Orthorhombic Sm2Au2In from first principles

Sm2Au2In was built from Sm2Ni2In (Cmmm) by replacing Ni by Au.

The geometry is from PBEsol (VASP, 500 eV cutoff) under symmetry constraints. Single-point runs followed with SOGGA11 (VASP). Values from the machine-learned potential MACE-MPA-0 follow a separate relaxation.

Computing times, on virtual CPUs of a shared Intel Xeon server
Method | k-points | One run
PBEsol (VASP) | 10×10×10 | 34 min on 16 CPUs
SOGGA11 (VASP) | 10×10×10 | 43 min on 8 CPUs
MACE-MPA-0 | n/a | under 1 s on 1 CPU
One run is the wall time to compute the 5-atom cell from scratch, at fixed geometry with those k-points, plus any analysis of its bands, orbitals and charges, which differs between methods.

PBEsol: Without U the 4f levels lie too near the Fermi level. SOGGA11: Without U the 4f levels lie too near the Fermi level. SOGGA11 is a GGA of the Minnesota family, which keeps the gradient expansion to second order and was otherwise fitted to molecules. The density of states is a broadened average over interpolated bands, and can be 20% or more from the value at the Fermi level itself. The spins were started parallel, and another order may lie lower.

data_Sm2Au2In
_symmetry_space_group_name_H-M 'Cmmm'
_symmetry_Int_Tables_number 65
_cell_length_a 4.454
_cell_length_b 14.878
_cell_length_c 3.724
_cell_angle_alpha 90
_cell_angle_beta 90
_cell_angle_gamma 90
loop_
_atom_site_label
_atom_site_fract_x
_atom_site_fract_y
_atom_site_fract_z
Au1 0 0.3066 0.5
In1 0 0.5 0.5
Sm1 0 0.1275 0

Formation energy (eV/atom): PBEsol gives −0.719, MACE-MPA-0 gives −0.753
Spin moment per atom (μB): PBEsol gives 2.35, SOGGA11 gives 2.31
Volume per atom (Å³): PBEsol gives 24.68, MACE-MPA-0 gives 25.15
Bulk modulus (GPa): MACE-MPA-0 gives 64
Density of states at E_F (states/eV per atom): PBEsol gives 4.06, SOGGA11 gives 3.47

It has no band gap in PBEsol, and the states at the Fermi level are mainly Sm f.

At 0 K, MACE-MPA-0 finds a vibration that is very soft or unstable.